Relaxed structures: NiCu3

Films of NiCu3 with (11-20) faces were cut to different thicknesses. Each has the bulk's composition, and bare surfaces. Indices refer to the conventional cell of the ordered crystal (R-3m). On the cubic axes of the simpler crystal in which Ni and Cu aren't told apart, (11-20) is of the type {110}. The in-plane lattice was held at the bulk's, and all atoms relaxed.

NiCu3 (R-3m), relaxed in PBEsol:
{"group": "R-3m", "cell": {"a": 2.496, "c": 49.02}, "sites": [["Cu", "3a", 0, 0, 0], ["Cu", "3b", 0, 0, 0.5], ["Cu", "6c", 0, 0, 0.1245], ["Cu", "6c", 0, 0, 0.251], ["Ni", "6c", 0, 0, 0.3746]]}

The (11-20) surface of NiCu3 (R-3m), 3.7 Å film, spin-polarized, relaxed in PBEsol:
24
Lattice="16.4034 0 0 -0.3798 4.3067 0 0 0 15.4961" pbc="T T F"
Cu 8.202 0 6.543
Cu 3.973 1.024 6.545
Cu 10.117 1.644 6.541
Cu -0.19 2.153 6.547
Cu 5.907 2.663 6.541
Cu 12.05 3.283 6.545
Ni 14.311 0.571 6.63
Ni 1.713 3.735 6.63
Cu 0 0 7.748
Cu 6.089 0.513 7.748
Cu 12.213 1.142 7.748
Ni 1.897 1.587 7.748
Cu 8.012 2.153 7.748
Ni 14.126 2.72 7.748
Cu 3.81 3.164 7.748
Cu 9.935 3.794 7.748
Ni 14.311 0.571 8.866
Cu -0.19 2.153 8.949
Ni 1.713 3.735 8.866
Cu 8.202 0 8.954
Cu 3.973 1.024 8.952
Cu 10.117 1.644 8.955
Cu 5.907 2.663 8.955
Cu 12.05 3.283 8.952

The (11-20) surface of NiCu3 (R-3m), 3.7 Å film, spin-polarized, relaxed in r2SCAN:
24
Lattice="16.4563 0.0001 0 -0.381 4.3203 0 0 0 15.4961" pbc="T T F"
Cu 8.228 0 6.54
Cu 3.987 1.034 6.541
Cu 10.148 1.646 6.538
Cu -0.191 2.16 6.543
Cu 5.927 2.674 6.538
Cu 12.088 3.287 6.541
Ni 14.356 0.571 6.627
Ni 1.72 3.749 6.627
Cu 0 0 7.748
Cu 6.109 0.517 7.748
Cu 12.248 1.14 7.748
Ni 1.901 1.594 7.748
Cu 8.038 2.16 7.748
Ni 14.174 2.726 7.748
Cu 3.827 3.181 7.748
Cu 9.967 3.803 7.748
Ni 14.356 0.571 8.869
Ni 1.72 3.749 8.869
Cu 8.228 0 8.956
Cu 3.987 1.034 8.955
Cu 10.148 1.646 8.959
Cu -0.191 2.16 8.953
Cu 5.927 2.674 8.959
Cu 12.088 3.287 8.955

The (11-20) surface of NiCu3 (R-3m), 5.0 Å film, spin-polarized, relaxed in PBEsol:
32
Lattice="16.4034 0 0 -0.3798 4.3067 0 0 0 16.7442" pbc="T T F"
Cu 8.202 0 6.558
Cu 3.967 1.031 6.567
Cu 10.117 1.644 6.563
Cu -0.19 2.153 6.569
Cu 5.907 2.663 6.563
Cu 12.056 3.275 6.567
Ni 14.316 0.564 6.667
Ni 1.708 3.743 6.667
Cu 0 0 7.706
Cu 6.093 0.509 7.686
Cu 12.221 1.132 7.694
Ni 1.9 1.593 7.724
Cu 8.012 2.153 7.686
Ni 14.124 2.714 7.724
Cu 3.803 3.175 7.694
Cu 9.931 3.797 7.686
Ni 14.314 0.561 9.02
Cu -0.19 2.153 9.038
Ni 1.71 3.746 9.02
Cu 8.202 0 9.058
Cu 3.993 1.021 9.05
Cu 10.121 1.644 9.058
Cu 5.903 2.663 9.058
Cu 12.031 3.285 9.05
Ni 1.898 1.589 10.077
Ni 14.126 2.717 10.077
Cu 0 0 10.175
Cu 6.097 0.51 10.182
Cu 12.246 1.122 10.177
Cu 8.012 2.153 10.186
Cu 3.777 3.185 10.177
Cu 9.927 3.797 10.182

The (11-20) surface of NiCu3 (R-3m), 5.0 Å film, spin-polarized, relaxed in r2SCAN (doubtful):
32
Lattice="16.4563 0.0001 0 -0.381 4.3203 0 0 0 16.7442" pbc="T T F"
Cu 8.228 0 6.554
Cu 3.988 1.032 6.569
Cu 10.144 1.654 6.557
Cu -0.191 2.16 6.579
Cu 5.931 2.666 6.557
Cu 12.087 3.289 6.569
Ni 14.357 0.57 6.656
Ni 1.718 3.751 6.656
Cu 0 0 7.692
Cu 6.116 0.506 7.681
Cu 12.25 1.142 7.683
Ni 1.91 1.593 7.745
Cu 8.038 2.16 7.686
Ni 14.165 2.728 7.745
Cu 3.825 3.178 7.683
Cu 9.959 3.815 7.681
Ni 14.356 0.567 8.999
Ni 1.72 3.753 8.999
Cu 8.228 0 9.058
Cu 4.016 1.018 9.061
Cu 10.15 1.655 9.063
Cu -0.191 2.16 9.052
Cu 5.926 2.666 9.063
Cu 12.06 3.302 9.061
Ni 1.909 1.59 10.088
Ni 14.166 2.73 10.088
Cu 0 0 10.165
Cu 6.122 0.506 10.187
Cu 12.278 1.129 10.175
Cu 8.038 2.16 10.19
Cu 3.798 3.192 10.175
Cu 9.954 3.814 10.187

The (11-20) surface of NiCu3 (R-3m), 6.2 Å film, relaxed in PBEsol:
40
Lattice="16.4034 0 0 -0.3798 4.3067 0 0 0 17.9922" pbc="T T F"
Cu 8.202 0 6.541
Cu 10.12 1.654 6.541
Cu 5.903 2.653 6.541
Cu 3.961 1.023 6.555
Cu -0.19 2.153 6.567
Cu 12.062 3.283 6.555
Ni 14.312 0.572 6.685
Ni 1.711 3.735 6.685
Cu 0 0 7.719
Cu 6.09 0.502 7.697
Cu 12.217 1.142 7.705
Ni 1.896 1.586 7.746
Cu 8.012 2.153 7.703
Ni 14.128 2.72 7.746
Cu 3.806 3.165 7.705
Cu 9.934 3.805 7.697
Cu 8.202 0 8.996
Ni 14.308 0.573 8.996
Cu 3.983 1.014 8.996
Cu 10.117 1.657 8.996
Cu -0.19 2.153 8.996
Cu 5.907 2.649 8.996
Cu 12.04 3.293 8.996
Ni 1.715 3.734 8.996
Ni 1.896 1.586 10.247
Ni 14.128 2.72 10.247
Cu 0 0 10.273
Cu 6.09 0.502 10.295
Cu 12.217 1.142 10.287
Cu 8.012 2.153 10.29
Cu 3.806 3.165 10.287
Cu 9.934 3.805 10.295
Ni 14.312 0.572 11.307
Ni 1.711 3.735 11.307
Cu 3.961 1.023 11.438
Cu -0.19 2.153 11.425
Cu 12.062 3.283 11.438
Cu 8.202 0 11.451
Cu 10.12 1.654 11.451
Cu 5.903 2.653 11.451

The (11-20) surface of NiCu3 (R-3m), 6.2 Å film, relaxed in r2SCAN:
40
Lattice="16.4563 0.0001 0 -0.381 4.3203 0 0 0 17.9922" pbc="T T F"
Cu 8.228 0 6.532
Cu 10.151 1.664 6.533
Cu 5.925 2.656 6.533
Cu 3.976 1.019 6.551
Cu -0.191 2.16 6.569
Cu 12.099 3.301 6.551
Ni 14.356 0.578 6.694
Ni 1.719 3.742 6.694
Cu 0 0 7.715
Cu 6.111 0.498 7.689
Cu 12.252 1.155 7.7
Ni 1.903 1.586 7.743
Cu 8.038 2.16 7.695
Ni 14.172 2.734 7.743
Cu 3.823 3.166 7.7
Cu 9.964 3.822 7.689
Cu 8.228 0 8.996
Ni 14.354 0.58 8.996
Cu 3.999 1.008 8.996
Cu 10.147 1.667 8.996
Cu -0.191 2.16 8.996
Cu 5.928 2.653 8.996
Cu 12.076 3.312 8.996
Ni 1.721 3.74 8.996
Ni 1.903 1.586 10.249
Ni 14.172 2.734 10.249
Cu 0 0 10.277
Cu 6.111 0.498 10.303
Cu 12.252 1.155 10.292
Cu 8.038 2.16 10.297
Cu 3.823 3.166 10.292
Cu 9.964 3.822 10.303
Ni 14.356 0.578 11.298
Ni 1.719 3.742 11.298
Cu 3.976 1.019 11.441
Cu -0.191 2.16 11.424
Cu 12.099 3.301 11.441
Cu 8.228 0 11.46
Cu 10.151 1.664 11.459
Cu 5.925 2.656 11.459
